Relaxed structures: SnSi2CGe2

Shear strain was applied to SnSi2CGe2 between [001] and [100]. The strain is the decrease of the right angle between them, in hundredths of a radian. Indices refer to the conventional cell of the ordered crystal (Imm2). Only the atoms relaxed in the strained cells.

SnSi2CGe2 (Imm2), +1.5% shear strain between [001] and [100], relaxed in PBEsol (VASP):
{"group": "Cm", "cell": {"a": 16.794, "b": 3.837, "c": 3.614, "beta": 101.57}, "sites": [["C", "2a", 0.4033, 0, 0.8999], ["Ge", "2a", 0.0894, 0, 0.5857], ["Ge", "2a", 0.2623, 0.5, 0.2636], ["Si", "2a", 0.1718, 0.5, 0.6778], ["Si", "2a", 0.3471, 0, 0.3466], ["Sn", "2a", 0.4761, 0.5, 0.9765]]}

SnSi2CGe2 (Imm2), +3% shear strain between [001] and [100], relaxed in PBEsol (VASP):
{"group": "Cm", "cell": {"a": 16.743, "b": 3.837, "c": 3.614, "beta": 100.74}, "sites": [["C", "2a", 0.4032, 0, 0.8967], ["Ge", "2a", 0.0895, 0, 0.5819], ["Ge", "2a", 0.2624, 0.5, 0.2648], ["Si", "2a", 0.1718, 0.5, 0.6837], ["Si", "2a", 0.3471, 0, 0.3462], ["Sn", "2a", 0.476, 0.5, 0.9766]]}

SnSi2CGe2 (Imm2), +4.5% shear strain between [001] and [100], relaxed in PBEsol (VASP):
{"group": "Cm", "cell": {"a": 16.692, "b": 3.837, "c": 3.615, "beta": 99.92}, "sites": [["C", "2a", 0.4031, 0, 0.8939], ["Ge", "2a", 0.0898, 0, 0.5781], ["Ge", "2a", 0.2624, 0.5, 0.266], ["Si", "2a", 0.1718, 0.5, 0.6896], ["Si", "2a", 0.3471, 0, 0.346], ["Sn", "2a", 0.476, 0.5, 0.9764]]}
